Relaxed structures: SrCu2Sb2

In SrCu2Sb2, one Sb atom in 12 (5-fold site) was replaced by Si, Cd or Pb. All runs used one cell of 30 atoms, in which the atoms and the lattice relaxed.

SrCu2Sb2 (Cmme), relaxed in r2SCAN:
{"group": "Cmme", "cell": {"a": 6.451, "b": 6.471, "c": 10.751}, "sites": [["Cu", "4a", 0.25, 0, 0], ["Cu", "4g", 0, 0.25, 0.368], ["Sb", "4b", 0.25, 0, 0.5], ["Sb", "4g", 0, 0.25, 0.1292], ["Sr", "4g", 0, 0.25, 0.7617]]}

Si substituting for Sb (5-fold site) in SrCu2Sb2 (Cmme), 1 in 12, relaxed in r2SCAN:
{"group": "Cmm2", "cell": {"a": 6.392, "b": 19.369, "c": 10.679}, "sites": [["Cu", "2a", 0, 0, 0.3555], ["Cu", "2b", 0, 0.5, 0.6332], ["Cu", "4c", 0.25, 0.25, 0.9987], ["Cu", "4e", 0, 0.1659, 0.6326], ["Cu", "4e", 0, 0.3324, 0.3637], ["Cu", "8f", 0.212, 0.0704, 0.0082], ["Sb", "2b", 0, 0.5, 0.8753], ["Sb", "4c", 0.25, 0.25, 0.4997], ["Sb", "4e", 0, 0.165, 0.8733], ["Sb", "4e", 0, 0.3381, 0.1224], ["Sb", "8f", 0.2499, 0.0832, 0.4976], ["Si", "2a", 0, 0, 0.1398], ["Sr", "2a", 0, 0, 0.7534], ["Sr", "2b", 0, 0.5, 0.2379], ["Sr", "4e", 0, 0.1658, 0.2352], ["Sr", "4e", 0, 0.3338, 0.7652]]}

Si substituting for Sb (5-fold site) in SrCu2Sb2 (Cmme), 1 in 12, relaxed in PBEsol:
{"group": "Cmm2", "cell": {"a": 6.336, "b": 19.18, "c": 10.554}, "sites": [["Cu", "2a", 0, 0, 0.3568], ["Cu", "2b", 0, 0.5, 0.6342], ["Cu", "4c", 0.25, 0.25, 0.9987], ["Cu", "4e", 0, 0.1661, 0.6331], ["Cu", "4e", 0, 0.3327, 0.3623], ["Cu", "8f", 0.2139, 0.0711, 0.0085], ["Sb", "2b", 0, 0.5, 0.8764], ["Sb", "4c", 0.25, 0.25, 0.4991], ["Sb", "4e", 0, 0.165, 0.8738], ["Sb", "4e", 0, 0.3387, 0.1204], ["Sb", "8f", 0.2499, 0.4168, 0.4977], ["Si", "2a", 0, 0, 0.1401], ["Sr", "2a", 0, 0, 0.7542], ["Sr", "2b", 0, 0.5, 0.2382], ["Sr", "4e", 0, 0.1658, 0.235], ["Sr", "4e", 0, 0.3337, 0.765]]}

Cd substituting for Sb (5-fold site) in SrCu2Sb2 (Cmme), 1 in 12, relaxed in r2SCAN:
{"group": "Cmm2", "cell": {"a": 6.499, "b": 19.607, "c": 10.581}, "sites": [["Cd", "2a", 0, 0, 0.1113], ["Cu", "2a", 0, 0, 0.3661], ["Cu", "2b", 0, 0.5, 0.6311], ["Cu", "4c", 0.25, 0.25, 0.9987], ["Cu", "4e", 0, 0.164, 0.6306], ["Cu", "4e", 0, 0.3315, 0.3759], ["Cu", "8f", 0.2351, 0.4108, 0.9964], ["Sb", "2b", 0, 0.5, 0.8781], ["Sb", "4c", 0.25, 0.25, 0.5045], ["Sb", "4e", 0, 0.1649, 0.8739], ["Sb", "4e", 0, 0.333, 0.1351], ["Sb", "8f", 0.2498, 0.0829, 0.4984], ["Sr", "2a", 0, 0, 0.759], ["Sr", "2b", 0, 0.5, 0.242], ["Sr", "4e", 0, 0.1684, 0.2417], ["Sr", "4e", 0, 0.3315, 0.7561]]}

Cd substituting for Sb (5-fold site) in SrCu2Sb2 (Cmme), 1 in 12, relaxed in PBEsol:
{"group": "Cmm2", "cell": {"a": 6.424, "b": 19.386, "c": 10.492}, "sites": [["Cd", "2a", 0, 0, 0.1117], ["Cu", "2a", 0, 0, 0.3641], ["Cu", "2b", 0, 0.5, 0.6324], ["Cu", "4c", 0.25, 0.25, 0.9991], ["Cu", "4e", 0, 0.1643, 0.6316], ["Cu", "4e", 0, 0.3317, 0.3744], ["Cu", "8f", 0.2365, 0.4113, 0.9969], ["Sb", "2b", 0, 0.5, 0.8779], ["Sb", "4c", 0.25, 0.25, 0.5042], ["Sb", "4e", 0, 0.1653, 0.874], ["Sb", "4e", 0, 0.3326, 0.1341], ["Sb", "8f", 0.2497, 0.0828, 0.4985], ["Sr", "2a", 0, 0, 0.761], ["Sr", "2b", 0, 0.5, 0.2408], ["Sr", "4e", 0, 0.1677, 0.2408], ["Sr", "4e", 0, 0.3317, 0.7569]]}

Pb substituting for Sb (5-fold site) in SrCu2Sb2 (Cmme), 1 in 12, relaxed in r2SCAN:
{"group": "Cmm2", "cell": {"a": 6.461, "b": 19.516, "c": 10.725}, "sites": [["Cu", "2a", 0, 0, 0.3696], ["Cu", "2b", 0, 0.5, 0.6315], ["Cu", "4c", 0.25, 0.25, 0.9999], ["Cu", "4e", 0, 0.1662, 0.6315], ["Cu", "4e", 0, 0.333, 0.371], ["Cu", "8f", 0.2377, 0.4126, 0.9973], ["Pb", "2a", 0, 0, 0.1218], ["Sb", "2b", 0, 0.5, 0.872], ["Sb", "4c", 0.25, 0.25, 0.5009], ["Sb", "4e", 0, 0.1665, 0.8715], ["Sb", "4e", 0, 0.3323, 0.1321], ["Sb", "8f", 0.2498, 0.0833, 0.5005], ["Sr", "2a", 0, 0, 0.7639], ["Sr", "2b", 0, 0.5, 0.2397], ["Sr", "4e", 0, 0.1665, 0.2403], ["Sr", "4e", 0, 0.3327, 0.758]]}

Pb substituting for Sb (5-fold site) in SrCu2Sb2 (Cmme), 1 in 12, relaxed in PBEsol:
{"group": "Cmm2", "cell": {"a": 6.401, "b": 19.331, "c": 10.614}, "sites": [["Cu", "2a", 0, 0, 0.3682], ["Cu", "2b", 0, 0.5, 0.632], ["Cu", "4c", 0.25, 0.25, 0], ["Cu", "4e", 0, 0.1661, 0.6325], ["Cu", "4e", 0, 0.3329, 0.3708], ["Cu", "8f", 0.2352, 0.4121, 0.997], ["Pb", "2a", 0, 0, 0.1197], ["Sb", "2b", 0, 0.5, 0.8722], ["Sb", "4c", 0.25, 0.25, 0.5013], ["Sb", "4e", 0, 0.1664, 0.8724], ["Sb", "4e", 0, 0.3316, 0.1324], ["Sb", "8f", 0.2497, 0.0832, 0.5004], ["Sr", "2a", 0, 0, 0.7643], ["Sr", "2b", 0, 0.5, 0.239], ["Sr", "4e", 0, 0.1664, 0.24], ["Sr", "4e", 0, 0.3326, 0.7581]]}
